Crystal record: Y2Co2In (C2/c)

Y2Co2In was derived from Y2Co2Ga (C2/c) by replacing Ga by In.

How was it computed?
Structure relaxed by r2SCAN in a DFT program. Relaxed separately: PBEsol and the machine-learned potential MACE-MPA-0.

Computing times, on virtual CPUs of a shared AMD EPYC server
Method | k-points | One run
r2SCAN | 7×7×5 | 3.4 min on 2 CPUs
PBEsol | 7×7×5 | 70 s on 2 CPUs
r2SCAN+rVV10 | 7×7×5 | 1.7 min on 2 CPUs
MACE-MPA-0 | n/a | under 1 s on 1 CPU
PBEsol+DMFT (w2dynamics) | 8×8×4 | not given
One run is the wall time to compute the 10-atom cell from scratch, at fixed geometry with those k-points, plus any analysis of its bands, orbitals and charges, which differs between methods. DMFT's k-points and times are for primitive cells, which can have fewer atoms, and one run covers its bands and all the iterations of its loop.

r2SCAN tends to overstate a metal's moments. The density of states is a broadened average over interpolated bands, and can be 20% or more from the value at the Fermi level itself. Bulk Y2Co2In was computed with parallel spins. At its relaxed geometry under PBEsol, one antiparallel start ends within 15 meV per magnetic atom, so the true order is left open. That test may not hold for r2SCAN, which finds much larger moments.

Where are the atoms?
data_Y2Co2In
_symmetry_space_group_name_H-M 'C2/c'
_symmetry_Int_Tables_number 15
_cell_length_a 9.841
_cell_length_b 5.499
_cell_length_c 7.771
_cell_angle_alpha 90
_cell_angle_beta 104.49
_cell_angle_gamma 90
loop_
_atom_site_label
_atom_site_fract_x
_atom_site_fract_y
_atom_site_fract_z
Co1 0.1521 0.3444 0.4998
In1 0 0.6471 0.25
Y1 0.15 0.1498 0.1472

What does the calculation predict?
Property | Method and value
Formation energy (eV/atom) | r2SCAN gives −0.264, PBEsol gives −0.327, MACE-MPA-0 gives −0.303
Spin moment per atom (μB) | r2SCAN gives 0.27, PBEsol gives 0.11
Volume per atom (Å³) | r2SCAN gives 20.36, PBEsol gives 19.15, MACE-MPA-0 gives 20.15
Bulk modulus (GPa) | r2SCAN gives 57, PBEsol gives 96, MACE-MPA-0 gives 74
Density of states within 0.4 eV of E_F (states/eV per atom) | r2SCAN gives 0.86, PBEsol gives 0.85

It has no band gap in r2SCAN. Dynamical mean-field theory (PBEsol+DMFT in w2dynamics; U = 7.3 eV and J = 0.88 eV on Co d) describes the paramagnet at 600 K. Such results depend on U and J. The paramagnet is a Fermi liquid. It has a mass enhancement of 1.4 and no large unscreened d moment.

What is known of its stability?
At 0 K, PBEsol finds no imaginary vibration at the zone centre.